Hexagonal Na6MnAs3P from first principles

The starting structure is that of Na6WP4 (P63mc), with W replaced by Mn, and the P on one of its sites replaced by As.

Method
VASP relaxed the atoms and the lattice in PBE, with PBE PAW potentials (Na_pv, P, Mn_pv, As), a 520 eV cutoff, Gaussian smearing of 0.1 eV and 3×3×4 k-points along the computed cell's own vectors. The spins are collinear and spin–orbit coupling is left out, so no moment has an orbital part. An atom's moment is the part within a sphere round it, so the atoms' moments needn't add up to the cell's. In a test, such moments on V to Ni lay typically 0.2 to 0.4 μB from measured ordered moments. In a test, a search of spin orders like the one below ended with antiparallel spins for three in four known antiferromagnets, and with parallel ones for seven in eight ferromagnets.

Computing times, on virtual CPUs of a shared server
Method | k-points | Work | Runs | Total CPU time
PBE (VASP) | 3×3×4 | 1 cell of 22 atoms, relaxed | 4 | 75 min
A total includes any relaxation, mostly from another method's geometry, and further runs for band edges, spin states, other properties or references, whose cells and meshes can differ.

The PBE formation energy is against the pure elements, each relaxed by the same method, and has no fitted corrections. In a test on known compounds, such values lay typically 0.05 eV per atom from measured enthalpies, and over 0.18 in one case of ten. It doesn't show whether the crystal is stable against other compounds.

Structure
The crystal is hexagonal (P63mc). Its 22-atom cell in fractional coordinates:
a, b, c = 9.367, 9.367, 7.064 Å; α, β, γ = 90°, 90°, 120°
Na 0.2976 0.1488 0.7995
Na 0.1488 0.2976 0.2995
Na 0.4713 0.9426 0.6
Na 0.5287 0.4713 0.1
Na 0.9426 0.4713 0.1
Na 0.0574 0.5287 0.6
Na 0.4713 0.5287 0.6
Na 0.5287 0.0574 0.1
Na 0.8512 0.7024 0.7995
Na 0.8512 0.1488 0.7995
Na 0.7024 0.8512 0.2995
Na 0.1488 0.8512 0.2995
P 0.6667 0.3333 0.8057
P 0.3333 0.6667 0.3057
Mn 0.3333 0.6667 0.9977
Mn 0.6667 0.3333 0.4977
As 0.6065 0.8032 0.891
As 0.1968 0.8032 0.891
As 0.1968 0.3935 0.891
As 0.8032 0.6065 0.391
As 0.3935 0.1968 0.391
As 0.8032 0.1968 0.391

Spin moments in μB, in the same order of atoms:
PBE: 0.00 0.00 0.00 0.00 0.00 0.00 0.00 0.00 0.00 0.00 0.00 0.00 −0.13 −0.13 1.98 1.98 −0.14 −0.14 −0.14 −0.14 −0.14 −0.14

Results
Net spin moment of the 22-atom cell: PBE gives 2.06 μB
Formation energy: PBE gives −0.332 eV/atom
Volume: PBE gives 24.40 Å³ per atom

In PBE the state given has parallel spins, and no gap or one of under 0.1 eV. Its spins started with sizes of 4 μB on Mn. The crystal was first relaxed from a start with parallel spins, and one other pattern of signs was then tried at that geometry. The first state is the one given. The other had antiparallel spins that cancel, and lay 82 meV per atom of Mn above it. An order that wasn't tried may lie lower. The relaxation kept the symmetry of the atoms and their starting spins. Any distortions of under 0.02 Å were then averaged out.